Computed properties of Mg2Hg3Zn2Te7 (Cm)

The starting structure is that of ZnTe (F-43m), with 3/7 of the Zn replaced by Hg and 2/7 of the Zn replaced by Mg in one ordered arrangement.

Method
Our DFT code relaxed the cell in r2SCAN, with our DFT code's soft PAW datasets, plane waves to 500 eV, Gaussian smearing of 0.02 eV. A copy was also relaxed with PBEsol (our DFT code), the machine-learned potential PET-OMAD-S and the hybrid HSE06 (our DFT code).

Computing times, on virtual CPUs of a shared AMD EPYC server
Method | k-points | One run
r2SCAN (our DFT code) | 6×3×3 | 3.9 min on 2 CPUs
r2SCAN (VASP) | 6×3×3 | not given
PBEsol (our DFT code) | 6×3×3 | 2.6 min on 2 CPUs
r2SCAN+D3(BJ)-ATM+SOC (our DFT code) | 6×3×3 | 76 s on 16 CPUs
HSE06 (our DFT code) | 3×2×2 | 2.3 min on 2 CPUs
PET-OMAD-S | n/a | under 1 s on 1 CPU
One run is the wall time to compute the 14-atom cell from scratch, at fixed geometry with those k-points, plus any analysis of its bands, orbitals and charges, which differs between methods. Semilocal runs correct the energies, forces and stresses of HSE06 (our DFT code) for a coarse k-mesh, and a single run's time leaves them out.

Structure
Monoclinic, Cm (No. 8), with a = 19.708 Å, b = 4.532 Å, c = 11.098 Å, β = 111.7°
Mg 2a (0.8555, 0, 0.0718), 2a (0.1397, 0, 0.9217)
Zn 2a (0.7107, 0, 0.6415), 2a (0.0057, 0, 0.5017)
Te 2a (0.4407, 0, 0.5343), 2a (0.5697, 0, 0.9627), 2a (0.7177, 0, 0.4080), 2a (0.8470, 0, 0.8137), 2a (0.9974, 0, 0.2582), 2a (0.1434, 0, 0.6696), 2a (0.2826, 0, 0.1028)
Hg 2a (0.2922, 0, 0.3656), 2a (0.4237, 0, 0.7770), 2a (0.5741, 0, 0.2214)

Mg has 4 Te at 2.77 to 2.82 Å; Zn has 4 Te at 2.65 to 2.70 Å; Hg has 4 Te at 2.82 to 2.85 Å.

Stability
At 0 K, PBEsol finds no imaginary vibration at the zone centre.

Properties
Formation energy (eV/atom): r2SCAN gives −0.534, PBEsol gives −0.398, PET-OMAD-S gives −0.396, HSE06 gives −0.584
Bulk modulus (GPa): PBEsol gives 42, PET-OMAD-S gives 40
Shear modulus (GPa): PBEsol gives 15, PET-OMAD-S gives 13